BaSrCoF6 (Aea2)

The starting structure is that of BaSrPdF6 (Aea2), with Pd replaced by Co, Sr replaced by Ba, and Ba replaced by Sr.

Method
VASP relaxed the atoms and the lattice in PBE+U, with PBE PAW potentials (F, Co, Sr_sv, Ba_sv_GW), a 520 eV cutoff, Gaussian smearing of 0.05 eV, U = 3.32 eV on Co d and 4×4×4 k-points along the computed cell's own vectors. r2SCAN was run once at that geometry, with no U, from the same starting spins. The spins are collinear and spin–orbit coupling is left out, so no moment has an orbital part. An atom's moment is the part within a sphere round it, so the atoms' moments needn't add up to the cell's. In a test, such moments on V to Ni lay typically 0.2 to 0.4 μB from measured ordered moments. In a test, a search of spin orders like the one below ended with antiparallel spins for three in four known antiferromagnets, and with parallel ones for seven in eight ferromagnets.

Computing times, on virtual CPUs of a shared Intel Xeon server
Method | k-points | Work | Runs | Total CPU time
PBE+U (VASP) | 4×4×4 | 1 cell of 18 atoms, relaxed | 3 | 3 h
r2SCAN (VASP) | 4×4×4 | 1 cell of 18 atoms, fixed geometry | 1 | 2.7 h
A total includes any relaxation, mostly from another method's geometry, and further runs for band edges, spin states, other properties or references, whose cells and meshes can differ.

The PBE+U formation energy is against the pure elements, each relaxed by the same method but with no U on Co. It includes the fitted corrections of Wang et al. (2021) that the Materials Project uses: −0.462 eV for each F and −1.638 eV for each Co. In a test on known compounds, such values lay typically 0.05 eV per atom from measured enthalpies, and over 0.18 in one case of ten. It doesn't show whether the crystal is stable against other compounds.

Structure
The crystal is orthorhombic (Aea2). Its 18-atom cell in fractional coordinates:
a, b, c = 5.95, 9.119, 9.119 Å; α, β, γ = 38.11°, 90°, 90°
F 0.7486 0.4872 0.9998
F 0.2514 0.9998 0.4872
F 0.2486 0.4998 0.9872
F 0.7514 0.9872 0.4998
F 0.6701 0.9128 0.2518
F 0.3299 0.2518 0.9128
F 0.1701 0.7518 0.4128
F 0.8299 0.4128 0.7518
F 0.3348 0.0882 0.759
F 0.6652 0.759 0.0882
F 0.8348 0.259 0.5882
F 0.1652 0.5882 0.259
Co 0.5 0.004 0.004
Co 0 0.504 0.504
Sr 0.5 0.66 0.66
Sr 0 0.16 0.16
Ba 0.5 0.3373 0.3373
Ba 0 0.8373 0.8373

Spin moments in μB, in the same order of atoms:
PBE+U: 0.00 0.00 0.00 0.00 0.04 0.04 0.04 0.04 0.04 0.04 0.04 0.04 2.78 2.78 0.00 0.00 0.00 0.00
r2SCAN: 0.00 0.00 0.00 0.00 0.05 0.05 0.05 0.05 0.05 0.05 0.05 0.05 2.75 2.75 0.00 0.00 0.00 0.00

Results
Property | Method and value
Net spin moment of the 18-atom cell | PBE+U gives 6.00 μB, r2SCAN gives 6.00 μB
Formation energy | PBE+U gives −3.559 eV/atom
Volume | PBE+U gives 16.97 Å³ per atom

In PBE+U the state given has parallel spins, and a gap at the computed k-points. Its spins started with sizes of 4 μB on Co. The crystal was first relaxed from a start with parallel spins, and one other pattern of signs was then tried at that geometry. The first state is the one given. The other had antiparallel spins that cancel, and lay within 1 meV per atom of Co of it, above or below. So small a difference leaves the true order open. The relaxation kept the symmetry of the atoms and their starting spins. Any distortions of under 0.02 Å were then averaged out.